Relaxed structures: Sr2CoZnO2S2

In Sr2CoZnO2S2, every Sr atom was replaced by Ca or Ba. Each began in the structure of Sr2CoZnO2S2, and the atoms and the lattice relaxed within its symmetry.

Sr2CoZnO2S2 (P3m1), spin-polarized, relaxed in BEEF-vdW (VASP):
{"group": "P3m1", "cell": {"a": 3.953, "c": 11.613}, "sites": [["Co", "1a", 0, 0, 0.2264], ["O", "1a", 0, 0, 0.0653], ["O", "1a", 0, 0, 0.5576], ["S", "1b", "1/3", "2/3", 0.2901], ["S", "1c", "2/3", "1/3", 0.801], ["Sr", "1b", "1/3", "2/3", 0.9968], ["Sr", "1c", "2/3", "1/3", 0.4853], ["Zn", "1a", 0, 0, 0.7229]]}

Sr2CoZnO2S2 (P3m1), spin-polarized, relaxed in WC (GPAW):
{"group": "P3m1", "cell": {"a": 3.872, "c": 11.257}, "sites": [["Co", "1a", 0, 0, 0.2289], ["O", "1a", 0, 0, 0.0658], ["O", "1a", 0, 0, 0.5571], ["S", "1b", "1/3", "2/3", 0.2883], ["S", "1c", "2/3", "1/3", 0.8013], ["Sr", "1b", "1/3", "2/3", 0.9969], ["Sr", "1c", "2/3", "1/3", 0.4833], ["Zn", "1a", 0, 0, 0.7238]]}

Ca2CoZnO2S2 (P3m1), spin-polarized, relaxed in PBEsol (VASP):
{"group": "P3m1", "cell": {"a": 3.71, "c": 10.984}, "sites": [["Ca", "1b", "1/3", "2/3", 0.0006], ["Ca", "1c", "2/3", "1/3", 0.4837], ["Co", "1a", 0, 0, 0.2288], ["O", "1a", 0, 0, 0.0605], ["O", "1a", 0, 0, 0.5494], ["S", "1b", "1/3", "2/3", 0.2917], ["S", "1c", "2/3", "1/3", 0.8083], ["Zn", "1a", 0, 0, 0.7225]]}

Ca2CoZnO2S2 (P3m1), spin-polarized, relaxed in r2SCAN (VASP):
{"group": "P3m1", "cell": {"a": 3.759, "c": 11.142}, "sites": [["Ca", "1b", "1/3", "2/3", 0.9967], ["Ca", "1c", "2/3", "1/3", 0.4868], ["Co", "1a", 0, 0, 0.2253], ["O", "1a", 0, 0, 0.0585], ["O", "1a", 0, 0, 0.5522], ["S", "1b", "1/3", "2/3", 0.2973], ["S", "1c", "2/3", "1/3", 0.8064], ["Zn", "1a", 0, 0, 0.7225]]}

Ca2CoZnO2S2 (P3m1), spin-polarized, relaxed in WC (GPAW):
{"group": "P3m1", "cell": {"a": 3.719, "c": 10.988}, "sites": [["Ca", "1b", "1/3", "2/3", 0.9995], ["Ca", "1c", "2/3", "1/3", 0.4844], ["Co", "1a", 0, 0, 0.2281], ["O", "1a", 0, 0, 0.0594], ["O", "1a", 0, 0, 0.5501], ["S", "1b", "1/3", "2/3", 0.2937], ["S", "1c", "2/3", "1/3", 0.8079], ["Zn", "1a", 0, 0, 0.7223]]}

Ba2CoZnO2S2 (P3m1), spin-polarized, relaxed in BEEF-vdW (VASP):
{"group": "P3m1", "cell": {"a": 4.097, "c": 12.036}, "sites": [["Ba", "1b", "1/3", "2/3", 0.9965], ["Ba", "1c", "2/3", "1/3", 0.4866], ["Co", "1a", 0, 0, 0.2266], ["O", "1a", 0, 0, 0.0716], ["O", "1a", 0, 0, 0.564], ["S", "1b", "1/3", "2/3", 0.2837], ["S", "1c", "2/3", "1/3", 0.7932], ["Zn", "1a", 0, 0, 0.7233]]}

Ba2CoZnO2S2 (P3m1), spin-polarized, relaxed in WC (GPAW):
{"group": "P3m1", "cell": {"a": 4.014, "c": 11.732}, "sites": [["Ba", "1b", "1/3", "2/3", 0.9953], ["Ba", "1c", "2/3", "1/3", 0.484], ["Co", "1a", 0, 0, 0.2291], ["O", "1a", 0, 0, 0.0734], ["O", "1a", 0, 0, 0.5651], ["S", "1b", "1/3", "2/3", 0.2813], ["S", "1c", "2/3", "1/3", 0.7927], ["Zn", "1a", 0, 0, 0.7246]]}

Ba2CoZnO2S2 (P3m1), held on the lattice of Sr2CoZnO2S2, spin-polarized, relaxed in HSE06 (VASP) (doubtful: two programs disagree under PBEsol):
{"group": "P3m1", "cell": {"a": 3.921, "c": 11.552}, "sites": [["Ba", "1b", "1/3", "2/3", 0.9915], ["Ba", "1c", "2/3", "1/3", 0.4864], ["Co", "1a", 0, 0, 0.2281], ["O", "1a", 0, 0, 0.0692], ["O", "1a", 0, 0, 0.5647], ["S", "1b", "1/3", "2/3", 0.2871], ["S", "1c", "2/3", "1/3", 0.7923], ["Zn", "1a", 0, 0, 0.7262]]}

Ba2CoZnO2S2 (P3m1), held on the lattice of Sr2CoZnO2S2, spin-polarized, relaxed in PBEsol (VASP) (doubtful: two programs disagree under PBEsol):
{"group": "P3m1", "cell": {"a": 3.87, "c": 11.254}, "sites": [["Ba", "1b", "1/3", "2/3", 0.993], ["Ba", "1c", "2/3", "1/3", 0.4809], ["Co", "1a", 0, 0, 0.2326], ["O", "1a", 0, 0, 0.0726], ["O", "1a", 0, 0, 0.5635], ["S", "1b", "1/3", "2/3", 0.2806], ["S", "1c", "2/3", "1/3", 0.7943], ["Zn", "1a", 0, 0, 0.7281]]}

Ba2CoZnO2S2 (P3m1), held on the lattice of Sr2CoZnO2S2, spin-polarized, relaxed in r2SCAN (VASP) (doubtful: two programs disagree under PBEsol):
{"group": "P3m1", "cell": {"a": 3.916, "c": 11.407}, "sites": [["Ba", "1b", "1/3", "2/3", 0.9918], ["Ba", "1c", "2/3", "1/3", 0.4839], ["Co", "1a", 0, 0, 0.2306], ["O", "1a", 0, 0, 0.0713], ["O", "1a", 0, 0, 0.5647], ["S", "1b", "1/3", "2/3", 0.2839], ["S", "1c", "2/3", "1/3", 0.7918], ["Zn", "1a", 0, 0, 0.7274]]}

Ba2CoZnO2S2 (P3m1), held on the lattice of Sr2CoZnO2S2, spin-polarized, relaxed in WC (GPAW):
{"group": "P3m1", "cell": {"a": 3.872, "c": 11.258}, "sites": [["Ba", "1b", "1/3", "2/3", 0.9913], ["Ba", "1c", "2/3", "1/3", 0.4802], ["Co", "1a", 0, 0, 0.2332], ["O", "1a", 0, 0, 0.0729], ["O", "1a", 0, 0, 0.5649], ["S", "1b", "1/3", "2/3", 0.2811], ["S", "1c", "2/3", "1/3", 0.7936], ["Zn", "1a", 0, 0, 0.7283]]}
